Relaxed structures: CoCu4Al2

In CoCu4Al2, every Co atom was replaced by Ni or Ru. Each began in the structure of CoCu4Al2, and the atoms and the lattice relaxed within its symmetry.

CoCu4Al2 (I4mm), spin-polarized, relaxed in BEEF-vdW (VASP):
{"group": "I4mm", "cell": {"a": 2.693, "c": 25.291}, "sites": [["Al", "2a", 0, 0, 0.4354], ["Al", "2a", 0, 0, 0.8511], ["Co", "2a", 0, 0, 0.5755], ["Cu", "2a", 0, 0, 0.0064], ["Cu", "2a", 0, 0, 0.1419], ["Cu", "2a", 0, 0, 0.2798], ["Cu", "2a", 0, 0, 0.7098]]}

CoCu4Al2 (I4mm), spin-polarized, relaxed in r2SCAN (VASP):
{"group": "I4mm", "cell": {"a": 2.729, "c": 23.647}, "sites": [["Al", "2a", 0, 0, 0.4365], ["Al", "2a", 0, 0, 0.8487], ["Co", "2a", 0, 0, 0.5765], ["Cu", "2a", 0, 0, 0.0078], ["Cu", "2a", 0, 0, 0.1432], ["Cu", "2a", 0, 0, 0.2777], ["Cu", "2a", 0, 0, 0.7095]]}

NiCu4Al2 (I4mm), unstable to distortion according to a learned potential, relaxed in BEEF-vdW (VASP):
{"group": "I4mm", "cell": {"a": 3.12, "c": 18.684}, "sites": [["Al", "2a", 0, 0, 0.4391], ["Al", "2a", 0, 0, 0.8502], ["Cu", "2a", 0, 0, 0.0033], ["Cu", "2a", 0, 0, 0.1411], ["Cu", "2a", 0, 0, 0.2832], ["Cu", "2a", 0, 0, 0.7107], ["Ni", "2a", 0, 0, 0.5724]]}

NiCu4Al2 (I4mm), unstable to distortion according to a learned potential, relaxed in r2SCAN (VASP):
{"group": "I4mm", "cell": {"a": 3.046, "c": 18.562}, "sites": [["Al", "2a", 0, 0, 0.4401], ["Al", "2a", 0, 0, 0.8491], ["Cu", "2a", 0, 0, 0.005], ["Cu", "2a", 0, 0, 0.1413], ["Cu", "2a", 0, 0, 0.2812], ["Cu", "2a", 0, 0, 0.71], ["Ni", "2a", 0, 0, 0.5733]]}

RuCu4Al2 (I4mm), relaxed in BEEF-vdW (VASP):
{"group": "I4mm", "cell": {"a": 2.709, "c": 25.764}, "sites": [["Al", "2a", 0, 0, 0.4329], ["Al", "2a", 0, 0, 0.8499], ["Cu", "2a", 0, 0, 0.0019], ["Cu", "2a", 0, 0, 0.1467], ["Cu", "2a", 0, 0, 0.2804], ["Cu", "2a", 0, 0, 0.7126], ["Ru", "2a", 0, 0, 0.5755]]}
